Relaxed structures: CrCl3

Sheets with different numbers of (0001) layers were taken from layered CrCl3, stacked as in the bulk. Each sheet stands free in vacuum, and its atoms and in-plane lattice relaxed.

A sheet of CrCl3 (P3212), 1 layer, spin-polarized, relaxed in rev-vdW-DF2 (VASP):
8
Lattice="5.9517 -0.0003 0 -2.976 5.1542 0 0 0 15.6682" pbc="T T F"
Cl 2.026 1.049 6.5
Cl -1.135 2.875 6.5
Cl 2.026 4.7 6.5
Cr 3.948 1.156 7.834
Cr -2.004 4.593 7.834
Cl -0.082 1.05 9.168
Cl 3.08 2.875 9.168
Cl -0.082 4.7 9.169

A sheet of CrCl3 (P3212), 2 layers, spin-polarized, relaxed in rev-vdW-DF2 (VASP):
16
Lattice="5.9483 0 0 -2.9741 5.1489 0 0 0 21.8299" pbc="T T F"
Cl 2 1.05 6.486
Cl -1.157 2.872 6.486
Cl 2 4.693 6.486
Cr 3.922 1.155 7.82
Cr -2.027 4.588 7.82
Cl -0.106 1.051 9.155
Cl 3.052 2.872 9.155
Cl -0.106 4.692 9.155
Cl 0.106 1.051 12.675
Cl 2.897 2.872 12.675
Cl 0.106 4.692 12.675
Cr 2.027 1.155 14.01
Cr 2.027 4.588 14.01
Cl 3.948 1.05 15.344
Cl 1.157 2.872 15.344
Cl -2 4.693 15.344
